Relaxed structures: Ga2Se3

In Ga2Se3, one Ga atom in 12 (site 2 of 2) was replaced by Ge or Pb. All runs used one cell of 30 atoms, in which the atoms and the lattice relaxed.

Ga2Se3 (Cc), relaxed in PBE (GPAW):
{"group": "Cc", "cell": {"a": 6.817, "b": 11.999, "c": 6.778, "beta": 108.62}, "sites": [["Ga", "4a", 0.0007, 0.4145, 0.9988], ["Ga", "4a", 0.4685, 0.2507, 0.9948], ["Se", "4a", 0.3362, 0.0776, 0.1128], ["Se", "4a", 0.3565, 0.2584, 0.6073], ["Se", "4a", 0.3679, 0.4141, 0.1387]]}

Ge substituting for Ga (site 2 of 2) in Ga2Se3 (Cc), 1 in 12, spin-polarized, relaxed in PBE (GPAW):
30
Lattice="1.1963 -6.0232 6.4563 1.2186 6.013 6.4426 -9.0363 -0.024 6.4983" pbc="T T T"
Se 0.075 1.052 2.35
Se -1.016 -1.055 5.603
Se -4.273 0.909 5.746
Se -1.001 2.899 5.781
Ga -2.019 -3.025 6.503
Ga -5.636 -1.077 6.464
Ga 1.187 -1.054 6.496
Se -2.1 1.045 8.776
Se -5.344 -1.049 8.937
Se -5.446 3.238 8.942
Se -1.888 5.106 8.944
Se -2.143 -2.924 8.995
Se 1.442 -0.966 8.984
Se 1.315 3.098 9.018
Ga -3.33 -5.015 9.712
Ga -6.53 -3.088 9.739
Ga 0.254 -3.015 9.748
Ge -6.685 1.047 9.73
Ga 0.092 1.016 9.7
Ga -3.066 3.033 9.681
Se -3.173 -1.043 11.966
Se -6.636 4.908 12.046
Se -6.59 -3.12 12.239
Se 0.38 0.925 12.185
Se -3.184 2.889 12.169
Se -6.478 0.887 12.339
Ga -4.182 -2.986 12.924
Ga -0.994 -1.028 12.919
Ga -7.639 2.971 13.026
Se -4.322 0.948 15.272

Pb substituting for Ga (site 2 of 2) in Ga2Se3 (Cc), 1 in 12, spin-polarized, relaxed in PBE (GPAW):
30
Lattice="1.1929 -6.0686 6.4914 1.1878 6.0396 6.4653 -9.1592 -0.01 6.5749" pbc="T T T"
Se -0.239 1.115 2.277
Se -1.022 -1.084 5.68
Se -4.362 0.908 5.794
Se -1.043 2.943 5.833
Ga -5.695 -1.133 6.494
Ga -2.063 -3.05 6.556
Ga 1.176 -1.093 6.593
Se -2.13 1.087 8.789
Se -5.317 -1.214 8.946
Se -5.442 3.385 8.934
Se -2.285 -2.927 9.05
Se -1.942 5.175 8.987
Se 1.364 -0.997 9.084
Se 1.306 3.109 9.099
Ga -3.094 3.082 9.687
Ga -3.407 -5.053 9.789
Ga -6.615 -3.143 9.821
Ga 0.106 -3.011 9.824
Pb -6.843 1.041 9.784
Ga 0.045 1.028 9.757
Se -3.198 -1.063 11.985
Se 0.318 0.936 12.24
Se -3.242 2.9 12.172
Se -6.755 4.891 12.158
Se -6.66 -3.102 12.336
Se -6.612 0.885 12.622
Ga -4.232 -2.983 12.973
Ga -1.039 -1.025 12.992
Ga -7.793 2.988 13.182
Se -4.456 0.88 15.437
